Relaxed structures: MnPt3

In MnPt3, every Mn atom was replaced by Al, V, Fe or Ni. Each began in the structure of MnPt3, and the atoms and the lattice relaxed within its symmetry.

AlPt3 (Pm-3m), held on the lattice of MnPt3, relaxed in PBEsol:
{"group": "Pm-3m", "cell": {"a": 3.873}, "sites": [["Al", "1a", 0, 0, 0], ["Pt", "3c", 0, 0.5, 0.5]]}
